Relaxed structures: WMoO6

Biaxial strain was applied to WMoO6 in the (100) plane. Positive strain is tensile. Indices refer to the conventional cell of the ordered crystal (I4/mmm). On the cubic axes of the simpler crystal in which Mo and W aren't told apart, (100) is of the type {110}. The atoms and the rest of the lattice relaxed, so that the only stress is the imposed one.

WMoO6 (I4/mmm), -1.5% biaxial strain in the (100) plane, relaxed in PBEsol (Quantum ESPRESSO):
{"group": "Immm", "cell": {"a": 5.289, "b": 5.434, "c": 14.99}, "sites": [["Mo", "4j", 0, 0.5, 0.3759], ["O", "2b", 0, 0.5, 0.5], ["O", "2d", 0, 0.5, 0], ["O", "4j", 0, 0.5, 0.2499], ["O", "16o", 0.2488, 0.2515, 0.3751], ["W", "4j", 0, 0.5, 0.1258]]}

WMoO6 (I4/mmm), -0.75% biaxial strain in the (100) plane, relaxed in PBEsol (Quantum ESPRESSO):
{"group": "Immm", "cell": {"a": 5.329, "b": 5.401, "c": 15.104}, "sites": [["Mo", "4j", 0, 0.5, 0.3763], ["O", "2b", 0, 0.5, 0.5], ["O", "2d", 0, 0.5, 0], ["O", "4j", 0, 0.5, 0.2492], ["O", "16o", 0.2483, 0.2519, 0.3751], ["W", "4j", 0, 0.5, 0.1261]]}

WMoO6 (I4/mmm), +0.75% biaxial strain in the (100) plane, relaxed in PBEsol (Quantum ESPRESSO):
{"group": "Immm", "cell": {"a": 5.338, "b": 5.409, "c": 15.333}, "sites": [["Mo", "4j", 0, 0.5, 0.3775], ["O", "2b", 0, 0.5, 0.5], ["O", "2d", 0, 0.5, 0], ["O", "4j", 0, 0.5, 0.2474], ["O", "16o", 0.2474, 0.2528, 0.3751], ["W", "4j", 0, 0.5, 0.1267]]}

WMoO6 (I4/mmm), +1.5% biaxial strain in the (100) plane, relaxed in PBEsol (Quantum ESPRESSO):
{"group": "Immm", "cell": {"a": 5.306, "b": 5.45, "c": 15.447}, "sites": [["Mo", "4j", 0, 0.5, 0.3782], ["O", "2b", 0, 0.5, 0.5], ["O", "2d", 0, 0.5, 0], ["O", "4j", 0, 0.5, 0.2465], ["O", "16o", 0.2473, 0.2534, 0.3752], ["W", "4j", 0, 0.5, 0.1269]]}

WMoO6 (I4/mmm), +1.5% biaxial strain in the (100) plane, other dimensions held, relaxed in PBEsol (Quantum ESPRESSO):
{"group": "Immm", "cell": {"a": 5.369, "b": 5.45, "c": 15.447}, "sites": [["Mo", "4j", 0, 0.5, 0.3781], ["O", "2b", 0, 0.5, 0.5], ["O", "2d", 0, 0.5, 0], ["O", "4j", 0, 0.5, 0.2463], ["O", "16o", 0.247, 0.2533, 0.3752], ["W", "4j", 0, 0.5, 0.1268]]}
